Relaxed structures: MgGeO3

In MgGeO3, a fraction x of the Ge atoms was replaced by Sn. Every composition used one cell of 10 atoms with 2 of these sites, and the atoms and the lattice relaxed.

MgGeO3 (R-3), relaxed in BLYP (SIESTA):
{"group": "R-3", "cell": {"a": 5.11, "c": 14.079}, "sites": [["Ge", "6c", 0, 0, 0.3484], ["Mg", "6c", 0, 0, 0.1403], ["O", "18f", 0.0204, 0.3773, 0.9216]]}

Mg2SnGeO6 (R3), relaxed in optPBE-vdW (VASP):
{"group": "R3", "cell": {"a": 5.185, "c": 13.995}, "sites": [["Ge", "3a", 0, 0, 0.6509], ["Mg", "3a", 0, 0, 0.1429], ["Mg", "3a", 0, 0, 0.8583], ["O", "9b", 0.0048, 0.3698, 0.9189], ["O", "9b", 0.0059, 0.7128, 0.746], ["Sn", "3a", 0, 0, 0.3531]]}

Mg2SnGeO6 (R3), relaxed in BLYP (SIESTA):
{"group": "R3", "cell": {"a": 5.284, "c": 14.214}, "sites": [["Ge", "3a", 0, 0, 0.3506], ["Mg", "3a", 0, 0, 0.1415], ["Mg", "3a", 0, 0, 0.8583], ["O", "9b", 0.0382, 0.3403, 0.4146], ["O", "9b", 0.0475, 0.6723, 0.92], ["Sn", "3a", 0, 0, 0.6458]]}

MgSnO3 (R-3), relaxed in BLYP (SIESTA):
{"group": "R-3", "cell": {"a": 5.436, "c": 14.475}, "sites": [["Mg", "6c", 0, 0, 0.143], ["O", "18f", 0.0036, 0.3, 0.2503], ["Sn", "6c", 0, 0, 0.3544]]}
